Hexagonal BaMg2FeCu8 from first principles

The starting structure is that of Mg2EuCu9 (P63/mmc), with the Cu on one of its sites replaced by Fe, and Eu replaced by Ba.

VASP relaxed the atoms and the lattice in PBE, with PBE PAW potentials (Mg, Fe_pv, Cu, Ba_sv_GW), a 520 eV cutoff, Gaussian smearing of 0.1 eV and 6×6×2 k-points along the computed cell's own vectors. The spins are collinear and spin–orbit coupling is left out, so no moment has an orbital part. An atom's moment is the part within a sphere round it, so the atoms' moments needn't add up to the cell's. In a test, such moments on V to Ni lay typically 0.2 to 0.4 μB from measured ordered moments. In a test, a search of spin orders like the one below ended with antiparallel spins for three in four known antiferromagnets, and with parallel ones for seven in eight ferromagnets.

Computing times, on virtual CPUs of a shared Intel Xeon server
Method | k-points | Work | Runs | Total CPU time
PBE (VASP) | 6×6×2 | 1 cell of 24 atoms, relaxed | 5 | 5.4 h
A total includes any relaxation, mostly from another method's geometry, and further runs for band edges, spin states, other properties or references, whose cells and meshes can differ.

The PBE formation energy is against the pure elements, each relaxed by the same method, and has no fitted corrections. In a test on known compounds, such values lay typically 0.05 eV per atom from measured enthalpies, and over 0.18 in one case of ten. It doesn't show whether the crystal is stable against other compounds.

The crystal is hexagonal (P63/mmc). Its 24-atom cell in POSCAR format:
BaMg2FeCu8
1.0
5.2025 0 0
-2.6012 4.5055 0
0 0 16.2165
Mg Fe Cu Ba
4 2 16 2
Direct
0.3333 0.6667 0.9712
0.6667 0.3333 0.4712
0.3333 0.6667 0.5288
0.6667 0.3333 0.0288
0 0 0.5
0 0 0
0.6667 0.3333 0.75
0.3333 0.6667 0.25
0.8307 0.6614 0.8806
0.3386 0.1693 0.8806
0 0 0.25
0 0 0.75
0.3386 0.1693 0.6194
0.1693 0.3386 0.1194
0.1693 0.8307 0.1194
0.8307 0.1693 0.6194
0.8307 0.6614 0.6194
0.6614 0.8307 0.3806
0.1693 0.3386 0.3806
0.6614 0.8307 0.1194
0.1693 0.8307 0.3806
0.8307 0.1693 0.8806
0.3333 0.6667 0.75
0.6667 0.3333 0.25

Spin moments in μB, in the same order of atoms:
PBE: 0.01 −0.01 −0.01 0.01 2.57 −2.57 0.00 0.00 −0.02 −0.02 0.00 0.00 0.02 −0.02 −0.02 0.02 0.02 0.02 0.02 −0.02 0.02 −0.02 0.00 0.00

Property | Method and value
Net spin moment of the 24-atom cell | PBE gives 0.00 μB
Formation energy | PBE gives 0.000 eV/atom
Volume | PBE gives 15.84 Å³ per atom

In PBE the state given has antiparallel spins that cancel, and no gap or one of under 0.1 eV. Its spins started with sizes of 3 μB on Fe. The crystal was first relaxed from a start with parallel spins, and one other pattern of signs was then tried at that geometry. That lay 5 meV per atom of Fe below the first state, so it was relaxed in its turn and is the one given. The first had parallel spins, with a net moment of 4.93 μB for this cell. So small a difference leaves the true order open. The relaxation kept the symmetry of the atoms and their starting spins. Any distortions of under 0.02 Å were then averaged out.